Relaxed structures: In2Ga5As5Sb2

Hydrostatic pressure was applied to In2Ga5As5Sb2. The atoms and the lattice relaxed at each pressure.

In2Ga5As5Sb2 (R3m), relaxed in PBEsol (VASP):
{"group": "R3m", "cell": {"a": 4.186, "c": 71.782}, "sites": [["As", "3a", 0, 0, 0.1119], ["As", "3a", 0, 0, 0.2508], ["As", "3a", 0, 0, 0.5341], ["As", "3a", 0, 0, 0.8229], ["As", "3a", 0, 0, 0.9619], ["Ga", "3a", 0, 0, 0.1461], ["Ga", "3a", 0, 0, 0.2848], ["Ga", "3a", 0, 0, 0.7127], ["Ga", "3a", 0, 0, 0.8572], ["Ga", "3a", 0, 0, 0.9959], ["In", "3a", 0, 0, 0.432], ["In", "3a", 0, 0, 0.5708], ["Sb", "3a", 0, 0, 0.3928], ["Sb", "3a", 0, 0, 0.6761]]}

In2Ga5As5Sb2 (R3m), relaxed in optPBE-vdW (VASP):
{"group": "R3m", "cell": {"a": 4.274, "c": 73.254}, "sites": [["As", "3a", 0, 0, 0.0381], ["As", "3a", 0, 0, 0.1771], ["As", "3a", 0, 0, 0.4658], ["As", "3a", 0, 0, 0.7493], ["As", "3a", 0, 0, 0.8881], ["Ga", "3a", 0, 0, 0.0041], ["Ga", "3a", 0, 0, 0.1428], ["Ga", "3a", 0, 0, 0.2873], ["Ga", "3a", 0, 0, 0.7152], ["Ga", "3a", 0, 0, 0.8539], ["In", "3a", 0, 0, 0.4292], ["In", "3a", 0, 0, 0.5679], ["Sb", "3a", 0, 0, 0.324], ["Sb", "3a", 0, 0, 0.6073]]}

In2Ga5As5Sb2 (R3m), at 1 GPa, relaxed in r2SCAN (VASP):
{"group": "R3m", "cell": {"a": 4.173, "c": 71.641}, "sites": [["As", "3a", 0, 0, 0.1118], ["As", "3a", 0, 0, 0.2509], ["As", "3a", 0, 0, 0.5342], ["As", "3a", 0, 0, 0.8229], ["As", "3a", 0, 0, 0.962], ["Ga", "3a", 0, 0, 0.1459], ["Ga", "3a", 0, 0, 0.2849], ["Ga", "3a", 0, 0, 0.7127], ["Ga", "3a", 0, 0, 0.8572], ["Ga", "3a", 0, 0, 0.996], ["In", "3a", 0, 0, 0.4319], ["In", "3a", 0, 0, 0.5709], ["Sb", "3a", 0, 0, 0.3926], ["Sb", "3a", 0, 0, 0.676]]}

In2Ga5As5Sb2 (R3m), at 1 GPa, relaxed in PBEsol (VASP):
{"group": "R3m", "cell": {"a": 4.163, "c": 71.412}, "sites": [["As", "3a", 0, 0, 0.1119], ["As", "3a", 0, 0, 0.2508], ["As", "3a", 0, 0, 0.5341], ["As", "3a", 0, 0, 0.8229], ["As", "3a", 0, 0, 0.9618], ["Ga", "3a", 0, 0, 0.1462], ["Ga", "3a", 0, 0, 0.2849], ["Ga", "3a", 0, 0, 0.7127], ["Ga", "3a", 0, 0, 0.8572], ["Ga", "3a", 0, 0, 0.9959], ["In", "3a", 0, 0, 0.432], ["In", "3a", 0, 0, 0.5708], ["Sb", "3a", 0, 0, 0.3928], ["Sb", "3a", 0, 0, 0.6761]]}

In2Ga5As5Sb2 (R3m), at 1 GPa, relaxed in optPBE-vdW (VASP):
{"group": "R3m", "cell": {"a": 4.245, "c": 72.797}, "sites": [["As", "3a", 0, 0, 0.0381], ["As", "3a", 0, 0, 0.1771], ["As", "3a", 0, 0, 0.4659], ["As", "3a", 0, 0, 0.7493], ["As", "3a", 0, 0, 0.8881], ["Ga", "3a", 0, 0, 0.0041], ["Ga", "3a", 0, 0, 0.1428], ["Ga", "3a", 0, 0, 0.2873], ["Ga", "3a", 0, 0, 0.7152], ["Ga", "3a", 0, 0, 0.8538], ["In", "3a", 0, 0, 0.4292], ["In", "3a", 0, 0, 0.568], ["Sb", "3a", 0, 0, 0.3239], ["Sb", "3a", 0, 0, 0.6073]]}

In2Ga5As5Sb2 (R3m), at 2 GPa, relaxed in r2SCAN (VASP):
{"group": "R3m", "cell": {"a": 4.151, "c": 71.303}, "sites": [["As", "3a", 0, 0, 0.1119], ["As", "3a", 0, 0, 0.2509], ["As", "3a", 0, 0, 0.5342], ["As", "3a", 0, 0, 0.8229], ["As", "3a", 0, 0, 0.962], ["Ga", "3a", 0, 0, 0.1459], ["Ga", "3a", 0, 0, 0.2849], ["Ga", "3a", 0, 0, 0.7127], ["Ga", "3a", 0, 0, 0.8572], ["Ga", "3a", 0, 0, 0.996], ["In", "3a", 0, 0, 0.4318], ["In", "3a", 0, 0, 0.5709], ["Sb", "3a", 0, 0, 0.3927], ["Sb", "3a", 0, 0, 0.676]]}

In2Ga5As5Sb2 (R3m), at 2 GPa, relaxed in PBEsol (VASP):
{"group": "R3m", "cell": {"a": 4.141, "c": 71.067}, "sites": [["As", "3a", 0, 0, 0.1119], ["As", "3a", 0, 0, 0.2508], ["As", "3a", 0, 0, 0.5341], ["As", "3a", 0, 0, 0.8229], ["As", "3a", 0, 0, 0.9618], ["Ga", "3a", 0, 0, 0.1462], ["Ga", "3a", 0, 0, 0.2849], ["Ga", "3a", 0, 0, 0.7127], ["Ga", "3a", 0, 0, 0.8572], ["Ga", "3a", 0, 0, 0.9959], ["In", "3a", 0, 0, 0.432], ["In", "3a", 0, 0, 0.5707], ["Sb", "3a", 0, 0, 0.3928], ["Sb", "3a", 0, 0, 0.6761]]}

In2Ga5As5Sb2 (R3m), at 2 GPa, relaxed in optPBE-vdW (VASP):
{"group": "R3m", "cell": {"a": 4.219, "c": 72.384}, "sites": [["As", "3a", 0, 0, 0.0381], ["As", "3a", 0, 0, 0.1771], ["As", "3a", 0, 0, 0.4659], ["As", "3a", 0, 0, 0.7492], ["As", "3a", 0, 0, 0.8881], ["Ga", "3a", 0, 0, 0.0041], ["Ga", "3a", 0, 0, 0.1428], ["Ga", "3a", 0, 0, 0.2873], ["Ga", "3a", 0, 0, 0.7151], ["Ga", "3a", 0, 0, 0.8538], ["In", "3a", 0, 0, 0.4292], ["In", "3a", 0, 0, 0.568], ["Sb", "3a", 0, 0, 0.3239], ["Sb", "3a", 0, 0, 0.6073]]}

In2Ga5As5Sb2 (R3m), at 4 GPa, relaxed in r2SCAN (VASP):
{"group": "R3m", "cell": {"a": 4.113, "c": 70.701}, "sites": [["As", "3a", 0, 0, 0.112], ["As", "3a", 0, 0, 0.2509], ["As", "3a", 0, 0, 0.5341], ["As", "3a", 0, 0, 0.8229], ["As", "3a", 0, 0, 0.9619], ["Ga", "3a", 0, 0, 0.146], ["Ga", "3a", 0, 0, 0.285], ["Ga", "3a", 0, 0, 0.7126], ["Ga", "3a", 0, 0, 0.8572], ["Ga", "3a", 0, 0, 0.996], ["In", "3a", 0, 0, 0.4318], ["In", "3a", 0, 0, 0.5708], ["Sb", "3a", 0, 0, 0.3927], ["Sb", "3a", 0, 0, 0.676]]}

In2Ga5As5Sb2 (R3m), at 4 GPa, relaxed in PBEsol (VASP):
{"group": "R3m", "cell": {"a": 4.102, "c": 70.444}, "sites": [["As", "3a", 0, 0, 0.112], ["As", "3a", 0, 0, 0.2508], ["As", "3a", 0, 0, 0.534], ["As", "3a", 0, 0, 0.8229], ["As", "3a", 0, 0, 0.9618], ["Ga", "3a", 0, 0, 0.1462], ["Ga", "3a", 0, 0, 0.2849], ["Ga", "3a", 0, 0, 0.7127], ["Ga", "3a", 0, 0, 0.8572], ["Ga", "3a", 0, 0, 0.9959], ["In", "3a", 0, 0, 0.4319], ["In", "3a", 0, 0, 0.5707], ["Sb", "3a", 0, 0, 0.3928], ["Sb", "3a", 0, 0, 0.6761]]}

In2Ga5As5Sb2 (R3m), at 4 GPa, relaxed in optPBE-vdW (VASP):
{"group": "R3m", "cell": {"a": 4.173, "c": 71.655}, "sites": [["As", "3a", 0, 0, 0.1119], ["As", "3a", 0, 0, 0.2508], ["As", "3a", 0, 0, 0.534], ["As", "3a", 0, 0, 0.8229], ["As", "3a", 0, 0, 0.9619], ["Ga", "3a", 0, 0, 0.1462], ["Ga", "3a", 0, 0, 0.2849], ["Ga", "3a", 0, 0, 0.7126], ["Ga", "3a", 0, 0, 0.8573], ["Ga", "3a", 0, 0, 0.996], ["In", "3a", 0, 0, 0.4319], ["In", "3a", 0, 0, 0.5707], ["Sb", "3a", 0, 0, 0.3928], ["Sb", "3a", 0, 0, 0.6761]]}
